Crystal record: C8H9NTe (P-1)

C8H9NTe was derived from C8H9NO (P-1) by replacing O by Te.

How was it computed?
HSE06+D3: hybrid DFT (VASP), gave the structure
G0W0@r2SCAN: many-body GW (VASP), at the HSE06+D3 geometry

Computing times, on virtual CPUs of a shared AMD EPYC server
Method | k-points | One run
HSE06+D3 (VASP) | 2×2×2 | not given
r2SCAN+D3(BJ) (our DFT code) | 3×3×3 | 81 s on 1 CPU
r2SCAN+rVV10 (VASP) | 3×3×3 | not given
HISS (our DFT code) | 2×2×2 | 69 s on 1 CPU
G0W0@r2SCAN (VASP) | 2×2×2 | not given
evGW0@r2SCAN (VASP) | 2×2×2 | not given
G0W0+BSE (VASP) | 4×4×3 | not given
One run is the wall time to compute the 38-atom cell from scratch, at fixed geometry with those k-points, plus any analysis of its bands, orbitals and charges, which differs between methods. Semilocal runs correct the energies, forces and stresses of HSE06+D3 (VASP) for a coarse k-mesh, and a single run's time leaves them out. The time of a method with +BSE in its name includes its semilocal bands and screening, but not the run whose gap it borrows.

An atom moved by 1.2 Å as the cell relaxed, so its bonds may not be those that it was built with. The cell's proportions changed by 68% as it relaxed. The G0W0@r2SCAN gap is rough, as its basis and k-mesh aren't fully converged. Spin-orbit coupling is left out of the properties listed below, though the crystal holds Te. HSE06+D3 (VASP): In tests on layered crystals, this functional mostly had a layer's own lattice within 1%, but put the layers 2 to 3% too far apart. The HSE06+D3 k-mesh is coarse, which can put its gap about 0.1 eV off.

Where are the atoms?
The crystal is triclinic, P-1 (No. 2), with a = 6.456 Å, b = 8.409 Å, c = 8.513 Å, α = 85.8°, β = 67.8°, γ = 87.5°. Its sites are H 2i (0.271, 0.570, 0.574), 2i (0.995, 0.035, 0.308), 2i (0.079, 0.535, 0.325), 2i (0.483, 0.503, 0.163), 2i (0.704, 0.085, 0.516), 2i (0.398, 0.004, 0.152), 2i (0.781, 0.118, 0.079), 2i (0.254, 0.770, 0.093), 2i (0.811, 0.328, 0.058); C 2i (0.101, 0.138, 0.279), 2i (0.150, 0.419, 0.285), 2i (0.011, 0.288, 0.329), 2i (0.377, 0.400, 0.194), 2i (0.639, 0.207, 0.521), 2i (0.329, 0.121, 0.189), 2i (0.471, 0.251, 0.144), 2i (0.716, 0.231, 0.043); N 2i (0.217, 0.686, 0.573); Te 2i (0.319, 0.247, 0.676).

What is known of its stability?
At 0 K, rVV10 in our DFT code finds almost no stiffness against one strain.

What does the calculation predict?
Property | HSE06+D3 | G0W0@r2SCAN
Band gap (eV) | 2.54 | 3.70
Volume per atom (Å³) | 11.23 | n/a

In HSE06+D3 the valence edge is mainly Te p; the conduction edge is mainly C p. The self-consistent evGW0@r2SCAN in the program VASP gives a band gap of 3.95 eV. rVV10 in our DFT code disagrees on the band gap, giving 1.47 eV. LDA in the program Quantum ESPRESSO disagrees on the band gap, giving 1.56 eV. Excitons were added by the Bethe-Salpeter equation (G0W0+BSE, in VASP), on r2SCAN bands moved rigidly to the gap of G0W0@r2SCAN. In tests, such excitons' binding energies lay 10 to 90% above those of published calculations. The ions are held still. In a polar crystal their screening weakens the real binding, at times severalfold if it is well under 1 eV. In G0W0+BSE, the lowest direct exciton's binding energy is 1.44 eV. The binding energy counts from the smallest direct gap, and that exciton is dark or weak.